Relaxed structures: Mg3Pb12TeS11Se3

A second Te atom was put on S sites at different distances from the first, in Te-doped MgPb4S4Se. All runs used one cell of 30 atoms, in which the atoms and the lattice relaxed.

Mg3Pb12TeS11Se3 (Cm), relaxed in HSE06:
{"group": "Cm", "cell": {"a": 7.235, "b": 12.52, "c": 17.438, "beta": 98.0}, "sites": [["Mg", "2a", 0.0243, 0, 0.1933], ["Mg", "4b", 0.0857, 0.3128, 0.1924], ["Pb", "2a", 0.1689, 0.5, 0.0003], ["Pb", "2a", 0.2665, 0, 0.7997], ["Pb", "2a", 0.3641, 0.5, 0.5956], ["Pb", "2a", 0.4642, 0, 0.3961], ["Pb", "4b", 0.1666, 0.1674, 0.0002], ["Pb", "4b", 0.2664, 0.3331, 0.7971], ["Pb", "4b", 0.3647, 0.1666, 0.5955], ["Pb", "4b", 0.4639, 0.3336, 0.3924], ["S", "2a", 0.0713, 0.5, 0.7024], ["S", "2a", 0.1704, 0, 0.4999], ["S", "2a", 0.477, 0.5, 0.9061], ["S", "4b", 0.066, 0.1686, 0.704], ["S", "4b", 0.1646, 0.3353, 0.5015], ["S", "4b", 0.3736, 0.3334, 0.1192], ["S", "4b", 0.4648, 0.163, 0.9062], ["Se", "2a", 0.2643, 0.5, 0.2893], ["Se", "4b", 0.2608, 0.167, 0.2893], ["Te", "2a", 0.3749, 0, 0.1216]]}

Mg3Pb12TeS11Se3 (Cm), relaxed in PBEsol:
{"group": "Cm", "cell": {"a": 7.164, "b": 12.405, "c": 17.183, "beta": 98.01}, "sites": [["Mg", "2a", 0.0318, 0, 0.196], ["Mg", "4b", 0.0822, 0.3165, 0.1959], ["Pb", "2a", 0.1747, 0.5, 0.0018], ["Pb", "2a", 0.2673, 0, 0.8002], ["Pb", "2a", 0.3657, 0.5, 0.5976], ["Pb", "2a", 0.4654, 0, 0.398], ["Pb", "4b", 0.1641, 0.1702, 0.0018], ["Pb", "4b", 0.2672, 0.3333, 0.7996], ["Pb", "4b", 0.3651, 0.1666, 0.5976], ["Pb", "4b", 0.4646, 0.3334, 0.3947], ["S", "2a", 0.0699, 0.5, 0.7013], ["S", "2a", 0.1672, 0, 0.4986], ["S", "2a", 0.4746, 0.5, 0.9041], ["S", "4b", 0.0659, 0.1681, 0.7017], ["S", "4b", 0.1661, 0.3338, 0.4994], ["S", "4b", 0.3723, 0.3333, 0.1167], ["S", "4b", 0.4645, 0.1634, 0.9041], ["Se", "2a", 0.2587, 0.5, 0.2869], ["Se", "4b", 0.2637, 0.1648, 0.2869], ["Te", "2a", 0.3731, 0, 0.1188]]}

Mg3Pb12TeS11Se3 (Cm), relaxed in r2SCAN:
{"group": "Cm", "cell": {"a": 7.237, "b": 12.528, "c": 17.465, "beta": 97.98}, "sites": [["Mg", "2a", 0.3074, 0, 0.8062], ["Mg", "4b", 0.2487, 0.3137, 0.8068], ["Pb", "2a", 0.0666, 0, 0.2004], ["Pb", "2a", 0.163, 0.5, 0.9996], ["Pb", "2a", 0.3689, 0.5, 0.6039], ["Pb", "2a", 0.4685, 0, 0.4041], ["Pb", "4b", 0.0669, 0.3332, 0.2025], ["Pb", "4b", 0.1676, 0.1682, 0.9997], ["Pb", "4b", 0.3691, 0.1664, 0.6069], ["Pb", "4b", 0.4686, 0.3333, 0.4041], ["S", "2a", 0.1634, 0, 0.5003], ["S", "2a", 0.2621, 0.5, 0.2979], ["S", "2a", 0.3566, 0, 0.0944], ["S", "4b", 0.1684, 0.3351, 0.4988], ["S", "4b", 0.2674, 0.1686, 0.2965], ["S", "4b", 0.3688, 0.3371, 0.0943], ["S", "4b", 0.46, 0.1666, 0.8807], ["Se", "2a", 0.0692, 0.5, 0.711], ["Se", "4b", 0.0721, 0.1669, 0.711], ["Te", "2a", 0.4592, 0.5, 0.8796]]}

Mg3Pb12Te2S10Se3 (Cm), close pair, relaxed in HSE06:
{"group": "Cm", "cell": {"a": 7.307, "b": 12.651, "c": 17.439, "beta": 98.06}, "sites": [["Mg", "2a", 0.3872, 0.5, 0.8], ["Mg", "4b", 0.456, 0.1439, 0.7999], ["Pb", "2a", 0.0338, 0.5, 0.6033], ["Pb", "2a", 0.1332, 0, 0.4027], ["Pb", "2a", 0.2338, 0.5, 0.2055], ["Pb", "2a", 0.336, 0, 0.0035], ["Pb", "4b", 0.0348, 0.1674, 0.6014], ["Pb", "4b", 0.1359, 0.3333, 0.4028], ["Pb", "4b", 0.2345, 0.166, 0.2015], ["Pb", "4b", 0.3338, 0.3339, 0.0037], ["S", "2a", 0.0457, 0, 0.0991], ["S", "2a", 0.1277, 0.5, 0.8832], ["S", "2a", 0.341, 0.5, 0.498], ["S", "2a", 0.4381, 0, 0.2971], ["S", "4b", 0.0268, 0.3279, 0.0992], ["S", "4b", 0.3286, 0.1712, 0.5], ["S", "4b", 0.4304, 0.3363, 0.3005], ["Se", "2a", 0.2459, 0, 0.7085], ["Se", "4b", 0.2313, 0.3377, 0.7084], ["Te", "4b", 0.1268, 0.1668, 0.8822]]}

Mg3Pb12Te2S10Se3 (Cm), close pair, relaxed in PBEsol:
{"group": "Cm", "cell": {"a": 7.228, "b": 12.515, "c": 17.239, "beta": 98.05}, "sites": [["Mg", "2a", 0.3934, 0.5, 0.798], ["Mg", "4b", 0.4521, 0.1473, 0.7979], ["Pb", "2a", 0.0339, 0.5, 0.6014], ["Pb", "2a", 0.1349, 0, 0.4016], ["Pb", "2a", 0.2334, 0.5, 0.2028], ["Pb", "2a", 0.3402, 0, 0.0034], ["Pb", "4b", 0.0341, 0.1668, 0.6002], ["Pb", "4b", 0.1344, 0.3334, 0.4016], ["Pb", "4b", 0.2335, 0.1666, 0.2019], ["Pb", "4b", 0.3311, 0.3364, 0.0034], ["S", "2a", 0.0432, 0, 0.1004], ["S", "2a", 0.128, 0.5, 0.8842], ["S", "2a", 0.3362, 0.5, 0.4993], ["S", "2a", 0.4372, 0, 0.2996], ["S", "4b", 0.0288, 0.3286, 0.1005], ["S", "4b", 0.3316, 0.1683, 0.5004], ["S", "4b", 0.4314, 0.3354, 0.3005], ["Se", "2a", 0.2384, 0, 0.7096], ["Se", "4b", 0.2359, 0.3339, 0.7097], ["Te", "4b", 0.1278, 0.1666, 0.8839]]}

Mg3Pb12Te2S10Se3 (Cm), close pair, relaxed in r2SCAN:
{"group": "Cm", "cell": {"a": 7.311, "b": 12.657, "c": 17.474, "beta": 98.04}, "sites": [["Mg", "2a", 0.3882, 0.5, 0.7996], ["Mg", "4b", 0.4553, 0.1445, 0.7994], ["Pb", "2a", 0.0336, 0.5, 0.6024], ["Pb", "2a", 0.1338, 0, 0.4025], ["Pb", "2a", 0.2336, 0.5, 0.2051], ["Pb", "2a", 0.337, 0, 0.0039], ["Pb", "4b", 0.0346, 0.1672, 0.6013], ["Pb", "4b", 0.1351, 0.3334, 0.4025], ["Pb", "4b", 0.2341, 0.1662, 0.2018], ["Pb", "4b", 0.3329, 0.3347, 0.0038], ["S", "2a", 0.046, 0, 0.0996], ["S", "2a", 0.1275, 0.5, 0.8825], ["S", "2a", 0.3404, 0.5, 0.4981], ["S", "2a", 0.4384, 0, 0.2976], ["S", "4b", 0.027, 0.3277, 0.0996], ["S", "4b", 0.3292, 0.1707, 0.4999], ["S", "4b", 0.4306, 0.3363, 0.3005], ["Se", "2a", 0.2456, 0, 0.7084], ["Se", "4b", 0.2318, 0.3374, 0.7084], ["Te", "4b", 0.1272, 0.1667, 0.8828]]}

Mg3Pb12Te2S10Se3 (Cm), middle pair, relaxed in HSE06:
{"group": "Cm", "cell": {"a": 7.355, "b": 12.517, "c": 17.66, "beta": 98.61}, "sites": [["Mg", "2a", 0.0316, 0, 0.1949], ["Mg", "4b", 0.1037, 0.3103, 0.1838], ["Pb", "2a", 0.1737, 0.5, 0.0001], ["Pb", "2a", 0.2679, 0, 0.7997], ["Pb", "2a", 0.3399, 0.5, 0.5998], ["Pb", "2a", 0.4703, 0, 0.3908], ["Pb", "4b", 0.1758, 0.1655, 0.9978], ["Pb", "4b", 0.269, 0.3331, 0.7994], ["Pb", "4b", 0.3741, 0.1769, 0.5999], ["Pb", "4b", 0.4499, 0.328, 0.3864], ["S", "2a", 0.0639, 0.5, 0.707], ["S", "2a", 0.4806, 0.5, 0.9079], ["S", "4b", 0.0674, 0.1666, 0.7098], ["S", "4b", 0.1545, 0.3362, 0.5047], ["S", "4b", 0.3834, 0.3335, 0.1172], ["S", "4b", 0.4703, 0.1645, 0.9083], ["Se", "2a", 0.2632, 0.5, 0.2873], ["Se", "4b", 0.2333, 0.1615, 0.2879], ["Te", "2a", 0.159, 0, 0.4993], ["Te", "2a", 0.3873, 0, 0.1227]]}

Mg3Pb12Te2S10Se3 (Cm), middle pair, relaxed in PBEsol:
{"group": "Cm", "cell": {"a": 7.235, "b": 12.452, "c": 17.32, "beta": 98.22}, "sites": [["Mg", "2a", 0.0336, 0, 0.1941], ["Mg", "4b", 0.0887, 0.3153, 0.1909], ["Pb", "2a", 0.1752, 0.5, 0.0014], ["Pb", "2a", 0.2678, 0, 0.8022], ["Pb", "2a", 0.3477, 0.5, 0.6028], ["Pb", "2a", 0.4801, 0, 0.3934], ["Pb", "4b", 0.1677, 0.1693, 0.0008], ["Pb", "4b", 0.2688, 0.3334, 0.8019], ["Pb", "4b", 0.3753, 0.1757, 0.6024], ["Pb", "4b", 0.4545, 0.3253, 0.3888], ["S", "2a", 0.0623, 0.5, 0.7057], ["S", "2a", 0.4736, 0.5, 0.9054], ["S", "4b", 0.0698, 0.1646, 0.7064], ["S", "4b", 0.1623, 0.3342, 0.5008], ["S", "4b", 0.3745, 0.3326, 0.1148], ["S", "4b", 0.4676, 0.1648, 0.9059], ["Se", "2a", 0.2631, 0.5, 0.2841], ["Se", "4b", 0.249, 0.1603, 0.2842], ["Te", "2a", 0.1626, 0, 0.4983], ["Te", "2a", 0.3777, 0, 0.1189]]}

Mg3Pb12Te2S10Se3 (Cm), middle pair, relaxed in r2SCAN:
{"group": "Cm", "cell": {"a": 7.36, "b": 12.52, "c": 17.685, "beta": 98.56}, "sites": [["Mg", "2a", 0.3003, 0, 0.8048], ["Mg", "4b", 0.2295, 0.3114, 0.8156], ["Pb", "2a", 0.0652, 0, 0.2001], ["Pb", "2a", 0.1582, 0.5, 0], ["Pb", "2a", 0.3624, 0.5, 0.6093], ["Pb", "2a", 0.4928, 0, 0.3998], ["Pb", "4b", 0.0643, 0.3331, 0.2003], ["Pb", "4b", 0.1582, 0.1662, 0.002], ["Pb", "4b", 0.3839, 0.1726, 0.613], ["Pb", "4b", 0.4597, 0.3231, 0.3997], ["S", "2a", 0.27, 0.5, 0.2931], ["S", "2a", 0.3536, 0, 0.0925], ["S", "4b", 0.1789, 0.336, 0.4958], ["S", "4b", 0.2658, 0.1662, 0.2906], ["S", "4b", 0.363, 0.3355, 0.0922], ["S", "4b", 0.4496, 0.1668, 0.8828], ["Se", "2a", 0.0705, 0.5, 0.7134], ["Se", "4b", 0.0999, 0.1619, 0.7122], ["Te", "2a", 0.1743, 0, 0.5006], ["Te", "2a", 0.4472, 0.5, 0.8783]]}

Mg3Pb12Te2S10Se3 (P1), far pair, relaxed in HSE06:
30
Lattice="-0.01 7.2639 0.0041 -6.3215 -3.6233 0.0006 -2.1178 1.2235 17.4342" pbc="T T T"
S -6.333 1.217 1.537
S -2.04 1.228 1.566
S -4.322 4.904 1.573
Pb -6.316 -1.056 3.405
Pb -4.067 2.337 3.485
Pb -2.266 5.969 3.474
S -4.191 0.011 5.091
Te -6.332 3.628 5.18
S -2.149 3.638 5.203
Pb -6.321 1.14 7.168
Pb -2.158 1.241 7.165
Pb -4.146 4.862 7.157
S -4.245 2.497 8.746
S -2.018 6.011 8.739
S -6.39 -1.277 8.774
Pb -6.329 3.643 10.621
Pb -2.105 3.634 10.607
Pb -4.212 -0.004 10.651
Se -6.265 1.143 12.385
Se -2.142 1.187 12.39
Se -4.229 4.874 12.386
Mg -6.053 -1.309 14.062
Mg -4.512 2.289 14.093
Mg -2.168 6.418 14.143
S -6.34 3.672 15.295
Te -2.143 3.686 15.274
S -4.252 0.031 15.354
Pb -6.349 1.247 17.39
Pb -2.124 1.244 17.431
Pb -4.233 4.868 17.388

Mg3Pb12Te2S10Se3 (P1), far pair, relaxed in PBEsol:
30
Lattice="-0.0023 7.204 -0.0025 -6.2467 -3.6 0.0015 -2.0836 1.1954 17.1304" pbc="T T T"
S -6.25 1.213 1.565
S -1.995 1.197 1.578
S -4.253 4.812 1.573
Pb -6.251 -1.067 3.333
Pb -4.044 2.327 3.353
Pb -2.212 5.932 3.351
S -4.148 0.01 5.096
Te -6.25 3.593 5.112
S -2.102 3.606 5.12
Pb -6.24 1.09 6.99
Pb -2.17 1.245 6.992
Pb -4.075 4.851 6.989
S -4.217 2.449 8.636
S -2.016 6.011 8.635
S -6.266 -1.266 8.651
Pb -4.164 -0.007 10.413
Pb -6.247 3.599 10.407
Pb -2.079 3.598 10.364
Se -6.251 1.149 12.22
Se -2.113 1.226 12.238
Se -4.127 4.813 12.219
Mg -6.032 -1.32 13.776
Mg -4.374 2.263 13.778
Mg -2.1 6.252 13.784
S -4.186 -0.011 15.126
S -6.234 3.593 15.088
Te -2.087 3.621 15.071
Pb -6.212 1.224 17.059
Pb -4.212 4.824 17.057
Pb -2.086 8.358 17.063

Mg3Pb12Te2S10Se3 (P1), far pair, relaxed in r2SCAN:
30
Lattice="-0.0093 7.2723 -0.0019 -6.3178 -3.628 0.0034 -2.1158 1.2102 17.46" pbc="T T T"
S -6.328 1.218 1.551
S -2.033 1.223 1.575
S -4.317 4.9 1.575
Pb -6.316 -1.061 3.411
Pb -4.068 2.336 3.48
Pb -2.261 5.971 3.466
S -4.189 0.012 5.114
Te -6.328 3.632 5.189
S -2.142 3.64 5.213
Pb -6.316 1.13 7.167
Pb -2.167 1.239 7.169
Pb -4.144 4.874 7.161
S -6.379 -1.278 8.792
S -4.247 2.499 8.763
S -2.018 6.025 8.758
Pb -6.325 3.639 10.627
Pb -2.106 3.632 10.618
Pb -4.212 -0.007 10.654
Se -6.269 1.153 12.407
Se -2.142 1.19 12.42
Se -4.217 4.887 12.407
Mg -6.065 -1.33 14.08
Mg -4.49 2.27 14.105
Mg -2.166 6.386 14.13
S -6.333 3.652 15.313
Te -2.137 3.669 15.316
S -4.248 0.008 15.376
Pb -6.331 1.233 17.415
Pb -2.119 1.211 17.446
Pb -4.242 4.859 17.411

MgPb4S4Se (Cm), relaxed in HSE06:
{"group": "Cm", "cell": {"a": 7.165, "b": 4.136, "c": 17.26, "beta": 97.96}, "sites": [["Mg", "2a", 0.1024, 0.5, 0.8072], ["Pb", "2a", 0.2029, 0, 0.6081], ["Pb", "2a", 0.3014, 0.5, 0.4029], ["Pb", "2a", 0.3987, 0, 0.1972], ["Pb", "2a", 0.497, 0.5, 0.9916], ["S", "2a", 0.0009, 0.5, 0.5031], ["S", "2a", 0.099, 0, 0.2974], ["S", "2a", 0.1973, 0.5, 0.0916], ["S", "2a", 0.2942, 0, 0.8827], ["Se", "2a", 0.4062, 0.5, 0.7183]]}
